Relaxed structures: K2ScTlBr6

One point defect at a time was put into K2ScTlBr6: K vacancy (site 2 of 2); Br vacancy (site 2 of 2); Ne interstitial. The perfect cell has 30 atoms. Its lattice was held, and the atoms relaxed.

K2ScTlBr6 (R3), relaxed in r2SCAN:
{"group": "R3", "cell": {"a": 7.947, "c": 20.104}, "sites": [["Br", "9b", 0.035, 0.4139, 0.4384], ["Br", "9b", 0.0806, 0.6971, 0.2851], ["K", "3a", 0, 0, 0.4875], ["K", "3a", 0, 0, 0.9992], ["Sc", "3a", 0, 0, 0.6987], ["Tl", "3a", 0, 0, 0.2068]]}

K2ScTlBr6 (R3), relaxed in PBEsol:
{"group": "R3", "cell": {"a": 7.857, "c": 19.846}, "sites": [["Br", "9b", 0.0328, 0.4153, 0.439], ["Br", "9b", 0.082, 0.7003, 0.285], ["K", "3a", 0, 0, 0.4871], ["K", "3a", 0, 0, 0.9983], ["Sc", "3a", 0, 0, 0.699], ["Tl", "3a", 0, 0, 0.2064]]}

A neutral K vacancy (site 2 of 2) in K2ScTlBr6 (R3), 30-atom cell, spin-polarized, relaxed in r2SCAN:
29
Lattice="-7.9473 0 0 -3.9737 6.8826 0 0 0 -20.1038" pbc="T T T"
Br -6.445 2.953 -19.707
Br -10.115 4.105 -19.707
Br -7.282 6.707 -19.707
Tl -3.974 2.294 -17.631
Br -5.78 0.398 -15.655
Br -1.428 1.678 -15.655
Br -4.712 4.807 -15.655
K -7.947 4.588 -14.885
Sc 0 0 -14.114
K -3.974 2.294 -13.377
Br -7.216 2.101 -12.641
Br -10.467 5.198 -12.641
Br -6.159 6.466 -12.641
Tl -7.947 4.588 -10.543
Br -4.814 0.199 -8.481
Br -1.739 2.614 -8.481
Br -5.368 4.07 -8.481
Sc -3.974 2.294 -7.266
K -7.947 4.588 -6.306
Br -2.74 0.629 -5.389
Br -6.033 2.058 -5.389
Br -3.148 4.195 -5.389
Tl 0 0 -4.547
Br -8.59 2.443 -2.559
Br -5.768 5.104 -2.559
Br -9.484 6.218 -2.559
K -3.974 2.294 -2.355
Sc -7.947 4.588 -1.026
K 0 0 -0.155

A neutral K vacancy (site 2 of 2) in K2ScTlBr6 (R3), 30-atom cell, spin-polarized, relaxed in PBEsol:
29
Lattice="-7.857 0 0 -3.9285 6.8044 0 0 0 -19.8456" pbc="T T T"
Br -6.357 2.919 -19.451
Br -10.007 4.046 -19.451
Br -7.206 6.644 -19.451
Tl -3.929 2.268 -17.402
Br -5.712 0.41 -15.462
Br -1.427 1.653 -15.462
Br -4.646 4.742 -15.462
K -7.857 4.536 -14.698
Sc 0 0 -13.932
K -3.929 2.268 -13.195
Br -7.148 2.088 -12.473
Br -10.332 5.146 -12.473
Br -6.091 6.375 -12.473
Tl -7.857 4.536 -10.397
Br -4.758 0.181 -8.384
Br -1.706 2.594 -8.384
Br -5.321 4.03 -8.384
Sc -3.929 2.268 -7.184
K -7.857 4.536 -6.207
Br -2.719 0.64 -5.31
Br -5.943 2.035 -5.31
Br -3.123 4.13 -5.31
Tl 0 0 -4.476
Br -8.484 2.415 -2.536
Br -5.706 5.054 -2.536
Br -9.381 6.14 -2.536
K -3.929 2.268 -2.32
Sc -7.857 4.536 -1.014
K 0 0 -0.158

A neutral Br vacancy (site 2 of 2) in K2ScTlBr6 (R3), 30-atom cell, spin-polarized, relaxed in r2SCAN:
29
Lattice="-7.9473 0 0 -3.9737 6.8826 0 0 0 -20.1038" pbc="T T T"
K -4.212 6.822 -19.862
Br -6.739 2.84 -19.118
Br -10.306 4.165 -19.023
Br -7.401 6.473 -18.999
Tl -4.073 2.151 -17.191
K -8.209 4.222 -16.399
Br -0.782 0.668 -16.309
Br -3.215 4.33 -14.753
Sc -7.356 0.068 -14.218
Br -4.695 0.084 -14.245
Br -7.136 2.69 -13.593
Br -4.783 6.444 -12.082
K -4.221 2.784 -11.956
Tl -7.917 4.991 -11.516
Br -4.943 0.379 -9.341
Br -2.043 2.97 -9.335
Br -5.767 4.116 -9.199
K -0.27 0.173 -8.586
Sc -4.198 2.434 -7.712
K -8.194 4.713 -6.994
Br -2.715 0.702 -6.179
Br -6.381 1.963 -6.11
Br -3.442 4.496 -6.103
Tl -0.228 0.044 -4.06
K -4.218 2.288 -3.387
Br -6.005 4.898 -2.098
Br -9.047 2.471 -2.027
Br -9.57 6.301 -2.011
Sc -8.169 4.525 -0.559

A neutral Br vacancy (site 2 of 2) in K2ScTlBr6 (R3), 30-atom cell, spin-polarized, relaxed in PBEsol:
29
Lattice="-7.857 0 0 -3.9285 6.8044 0 0 0 -19.8456" pbc="T T T"
K -4.154 6.733 -19.605
Br -6.638 2.79 -18.859
Br -10.191 4.086 -18.806
Br -7.315 6.389 -18.749
Tl -4.007 2.112 -17.006
K -8.14 4.177 -16.204
Br -0.86 0.71 -16.082
Br -3.261 4.319 -14.626
Sc -7.328 0.085 -14.037
Br -4.691 0.086 -14.046
Br -7.108 2.664 -13.391
Br -4.789 6.366 -11.921
K -4.18 2.77 -11.843
Tl -7.772 5.001 -11.397
Br -4.86 0.383 -9.206
Br -2.028 2.938 -9.212
Br -5.671 4.059 -9.066
K -0.242 0.176 -8.456
Sc -4.128 2.405 -7.606
K -8.087 4.655 -6.885
Br -2.665 0.711 -6.109
Br -6.269 1.938 -6.029
Br -3.395 4.427 -6.016
Tl -0.199 0.02 -3.966
K -4.155 2.249 -3.265
Br -5.904 4.849 -2.086
Br -8.909 2.404 -2.026
Br -9.461 6.209 -2.019
Sc -8.058 4.453 -0.557

A neutral Ne interstitial in K2ScTlBr6 (R3), 30-atom cell, relaxed in r2SCAN:
31
Lattice="-7.9473 0 0 -3.9737 6.8826 0 0 0 -20.1038" pbc="T T T"
K -7.925 0.032 -19.638
Br -10.101 4.085 -19.187
Br -6.488 3.027 -19.124
Br -7.286 6.691 -19.079
Tl -4.206 2.398 -16.812
Br -6.463 0.141 -16.489
K -8.289 4.585 -16.435
Br -5.343 4.972 -15.257
Br -1.513 1.853 -15.117
Sc -11.792 6.881 -14.194
Ne -7.819 6.882 -14.189
Br -10.151 5.025 -13.273
Br -6.323 1.908 -13.128
K -3.375 2.291 -11.954
Br -5.199 6.741 -11.897
Tl -7.459 4.486 -11.576
Br -4.38 0.197 -9.314
Br -5.179 3.86 -9.258
Br -9.513 2.805 -9.203
K -11.687 6.857 -8.756
Sc -3.745 2.248 -7.69
K -7.735 4.557 -6.997
Br -2.276 0.554 -6.277
Br -5.944 1.779 -6.264
Br -3.072 4.343 -6.19
Tl -7.82 0 -4.144
Br -8.59 2.536 -2.09
Br -5.719 5.1 -2.018
Br -9.385 6.327 -2.018
K -3.932 2.326 -1.286
Sc -7.921 4.636 -0.596

A neutral Ne interstitial in K2ScTlBr6 (R3), 30-atom cell, relaxed in PBEsol:
31
Lattice="-7.857 0 0 -3.9285 6.8044 0 0 0 -19.8456" pbc="T T T"
K -7.829 0.03 -19.374
Br -6.406 2.992 -18.893
Br -9.98 4.045 -18.944
Br -7.2 6.621 -18.847
Tl -4.103 2.372 -16.694
Br -6.348 0.194 -16.265
K -8.175 4.537 -16.207
Br -5.205 4.88 -15.124
Br -1.515 1.826 -14.941
Ne -3.803 0 -14.01
Sc -11.66 6.803 -14.012
Br -10.019 4.975 -13.084
Br -6.329 1.921 -12.898
K -3.359 2.265 -11.816
Br -5.186 6.608 -11.759
Tl -7.431 4.431 -11.33
Br -4.332 0.184 -9.176
Br -9.408 2.76 -9.081
Br -5.126 3.813 -9.131
K -11.559 6.775 -8.649
Sc -3.706 2.22 -7.57
K -7.648 4.504 -6.887
Br -2.245 0.546 -6.168
Br -5.888 1.755 -6.161
Br -3.041 4.307 -6.097
Tl -7.729 0.001 -4.089
Br -8.489 2.5 -2.084
Br -5.642 5.052 -2.016
Br -9.286 6.26 -2.01
K -3.882 2.302 -1.292
Sc -7.825 4.586 -0.609
